Ga8N4As3Sb (P3m1)

This crystal was derived from In8P4As3Sb (P3m1; itself made from InP by substitution) by replacing In by Ga, then replacing P by N.

Method
r2SCAN: meta-GGA DFT (VASP), gave the structure
PBEsol: plane-wave DFT (VASP), relaxed for itself
PET-OMAD-S: machine-learned potential, relaxed for itself

Computing times, on virtual CPUs of a shared Intel Xeon server
Method | k-points | One run
r2SCAN (VASP) | 9×9×1 | not given
PBEsol (VASP) | 9×9×1 | not given
r2SCAN+D3(BJ) (GPAW) | 9×9×1 | 15 min on 8 CPUs
PET-OMAD-S | n/a | under 1 s on 1 CPU
One run is the wall time to compute the 16-atom cell from scratch, at fixed geometry with those k-points, plus any analysis of its bands, orbitals and charges, which differs between methods.

Optical values are for the mean permittivity over polarisations, from direct transitions, broadened by 0.1 eV or more, and lack excitons, local fields and phonons. They have a k-mesh of their own (12×12×2), which can leave them a few per cent off. Free electrons have Gaussian fillings of 0.2 eV here, and an assumed damping of 0.1 eV. In tests on transparent crystals, the index at 589 nm was typically 11% too high in PBEsol and 6% too high in r2SCAN. In tests on known metals, the reflectance of orange or red light was typically 5 points off, but up to 30 in coloured ones such as copper and gold.

Structure
The crystal is trigonal, P3m1 (No. 156), with a = 3.624 Å, c = 24.431 Å. Its sites are N 1b (1/3, 2/3, 0.0890), 1b (1/3, 2/3, 0.3332), 1c (2/3, 1/3, 0.7194), 1c (2/3, 1/3, 0.9886); As 1c (2/3, 1/3, 0.2103), 1c (2/3, 1/3, 0.4547), 1b (1/3, 2/3, 0.5957); Ga 1c (2/3, 1/3, 0.1102), 1b (1/3, 2/3, 0.0100), 1c (2/3, 1/3, 0.3539), 1b (1/3, 2/3, 0.2531), 1c (2/3, 1/3, 0.6384), 1b (1/3, 2/3, 0.4964), 1c (2/3, 1/3, 0.9099), 1b (1/3, 2/3, 0.7372); Sb 1b (1/3, 2/3, 0.8500).

Stability
At 0 K, PET-OMAD-S finds no imaginary vibration in a supercell of 64 atoms.

Properties
Property | Method and value
Formation energy (eV/atom) | r2SCAN gives −0.103, PBEsol gives −0.052, PET-OMAD-S gives −0.062
Volume per atom (Å³) | r2SCAN gives 17.37, PBEsol gives 17.17, PET-OMAD-S gives 17.14
Reflectance at 589 nm (%) | r2SCAN gives 22.2, PBEsol gives 27.1
Refractive index at 589 nm | r2SCAN gives 2.74, PBEsol gives 3.05

It has no band gap in r2SCAN.